Relaxed structures: CaMoO4

Biaxial strain was applied to CaMoO4 in the (110) plane. Positive strain is tensile. The atoms and the rest of the lattice relaxed, so that the only stress is the imposed one.

CaMoO4 (I41/a), relaxed in vdW-DF-C09 (SIESTA):
{"group": "I4_1/a", "origin": 2, "cell": {"a": 5.196, "c": 11.265}, "sites": [["Ca", "4a", 0, 0.25, 0.125], ["Mo", "4b", 0, 0.25, 0.625], ["O", "16f", 0.1555, 0.4941, 0.7115]]}

CaMoO4 (I41/a), -0.5% biaxial strain in the (110) plane, relaxed in HSE06 (our DFT code):
{"group": "C2/c", "cell": {"a": 7.374, "b": 11.404, "c": 5.231, "beta": 134.67}, "sites": [["Ca", "4e", 0, 0.3749, 0.75], ["Mo", "4e", 0, 0.1243, 0.25], ["O", "8f", 0.1467, 0.2088, 0.155], ["O", "8f", 0.2412, 0.0409, 0.6376]]}

CaMoO4 (I41/a), -0.5% biaxial strain in the (110) plane, relaxed in PBEsol (our DFT code):
{"group": "C2/c", "cell": {"a": 7.324, "b": 11.248, "c": 5.193, "beta": 134.62}, "sites": [["Ca", "4e", 0, 0.3748, 0.75], ["Mo", "4e", 0, 0.1239, 0.25], ["O", "8f", 0.1522, 0.2107, 0.1593], ["O", "8f", 0.2426, 0.0388, 0.6455]]}

CaMoO4 (I41/a), -0.5% biaxial strain in the (110) plane, relaxed in r2SCAN (our DFT code):
{"group": "C2/c", "cell": {"a": 7.354, "b": 11.326, "c": 5.215, "beta": 134.65}, "sites": [["Ca", "4e", 0, 0.3749, 0.75], ["Mo", "4e", 0, 0.1242, 0.25], ["O", "8f", 0.1511, 0.21, 0.1586], ["O", "8f", 0.242, 0.0397, 0.6433]]}

CaMoO4 (I41/a), -0.5% biaxial strain in the (110) plane, relaxed in vdW-DF-C09 (SIESTA):
{"group": "C2/c", "cell": {"a": 7.31, "b": 11.209, "c": 5.182, "beta": 134.59}, "sites": [["Ca", "4e", 0, 0.3749, 0.75], ["Mo", "4e", 0, 0.1238, 0.25], ["O", "8f", 0.1555, 0.2117, 0.1616], ["O", "8f", 0.2437, 0.0379, 0.6506]]}

CaMoO4 (I41/a), +0.5% biaxial strain in the (110) plane, relaxed in HSE06 (our DFT code):
{"group": "C2/c", "cell": {"a": 7.385, "b": 11.518, "c": 5.24, "beta": 134.71}, "sites": [["Ca", "4e", 0, 0.1251, 0.75], ["Mo", "4e", 0, 0.3755, 0.25], ["O", "8f", 0.146, 0.2919, 0.1538], ["O", "8f", 0.2415, 0.4583, 0.6364]]}

CaMoO4 (I41/a), +0.5% biaxial strain in the (110) plane, relaxed in PBEsol (our DFT code):
{"group": "C2/c", "cell": {"a": 7.33, "b": 11.361, "c": 5.198, "beta": 134.64}, "sites": [["Ca", "4e", 0, 0.1251, 0.75], ["Mo", "4e", 0, 0.376, 0.25], ["O", "8f", 0.1511, 0.29, 0.1576], ["O", "8f", 0.2431, 0.4605, 0.6445]]}

CaMoO4 (I41/a), +0.5% biaxial strain in the (110) plane, relaxed in r2SCAN (our DFT code):
{"group": "C2/c", "cell": {"a": 7.361, "b": 11.439, "c": 5.22, "beta": 134.65}, "sites": [["Ca", "4e", 0, 0.1251, 0.75], ["Mo", "4e", 0, 0.3759, 0.25], ["O", "8f", 0.1498, 0.2908, 0.1569], ["O", "8f", 0.2425, 0.4596, 0.6426]]}

CaMoO4 (I41/a), +0.5% biaxial strain in the (110) plane, relaxed in vdW-DF-C09 (SIESTA):
{"group": "C2/c", "cell": {"a": 7.316, "b": 11.322, "c": 5.187, "beta": 134.62}, "sites": [["Ca", "4e", 0, 0.1251, 0.75], ["Mo", "4e", 0, 0.3761, 0.25], ["O", "8f", 0.1543, 0.289, 0.1599], ["O", "8f", 0.2443, 0.4614, 0.6496]]}

CaMoO4 (I41/a), +1% biaxial strain in the (110) plane, relaxed in HSE06 (our DFT code):
{"group": "C2/c", "cell": {"a": 7.357, "b": 11.575, "c": 5.237, "beta": 134.39}, "sites": [["Ca", "4e", 0, 0.1252, 0.75], ["Mo", "4e", 0, 0.3762, 0.25], ["O", "8f", 0.1456, 0.2925, 0.1531], ["O", "8f", 0.2414, 0.4581, 0.6356]]}

CaMoO4 (I41/a), +1% biaxial strain in the (110) plane, relaxed in PBEsol (our DFT code):
{"group": "C2/c", "cell": {"a": 7.301, "b": 11.418, "c": 5.193, "beta": 134.29}, "sites": [["Ca", "4e", 0, 0.1252, 0.75], ["Mo", "4e", 0, 0.3769, 0.25], ["O", "8f", 0.1504, 0.2907, 0.1565], ["O", "8f", 0.2431, 0.4603, 0.644]]}

CaMoO4 (I41/a), +1% biaxial strain in the (110) plane, relaxed in vdW-DF-C09 (SIESTA):
{"group": "C2/c", "cell": {"a": 7.287, "b": 11.378, "c": 5.181, "beta": 134.26}, "sites": [["Ca", "4e", 0, 0.1251, 0.75], ["Mo", "4e", 0, 0.3771, 0.25], ["O", "8f", 0.1532, 0.2896, 0.1584], ["O", "8f", 0.2444, 0.4612, 0.6493]]}

CaMoO4 (I41/a), +1% biaxial strain in the (110) plane, other dimensions held, relaxed in HSE06 (our DFT code):
{"group": "C2/c", "cell": {"a": 7.411, "b": 11.575, "c": 5.267, "beta": 134.71}, "sites": [["Ca", "4e", 0, 0.1248, 0.75], ["Mo", "4e", 0, 0.3744, 0.25], ["O", "8f", 0.1432, 0.292, 0.6345], ["O", "8f", 0.2418, 0.4576, 0.3473]]}

CaMoO4 (I41/a), +1% biaxial strain in the (110) plane, other dimensions held, relaxed in PBEsol (our DFT code):
{"group": "C2/c", "cell": {"a": 7.361, "b": 11.418, "c": 5.231, "beta": 134.71}, "sites": [["Ca", "4e", 0, 0.1249, 0.75], ["Mo", "4e", 0, 0.3742, 0.25], ["O", "8f", 0.1491, 0.29, 0.6421], ["O", "8f", 0.2432, 0.4596, 0.3434]]}

CaMoO4 (I41/a), +1% biaxial strain in the (110) plane, other dimensions held, relaxed in r2SCAN (our DFT code):
{"group": "C2/c", "cell": {"a": 7.391, "b": 11.496, "c": 5.252, "beta": 134.71}, "sites": [["Ca", "4e", 0, 0.1249, 0.75], ["Mo", "4e", 0, 0.3744, 0.25], ["O", "8f", 0.1478, 0.2908, 0.6401], ["O", "8f", 0.2426, 0.4589, 0.3439]]}

CaMoO4 (I41/a), +1% biaxial strain in the (110) plane, other dimensions held, relaxed in vdW-DF-C09 (SIESTA):
{"group": "C2/c", "cell": {"a": 7.347, "b": 11.378, "c": 5.221, "beta": 134.71}, "sites": [["Ca", "4e", 0, 0.1249, 0.75], ["Mo", "4e", 0, 0.3741, 0.25], ["O", "8f", 0.153, 0.2891, 0.6473], ["O", "8f", 0.2442, 0.4606, 0.3411]]}
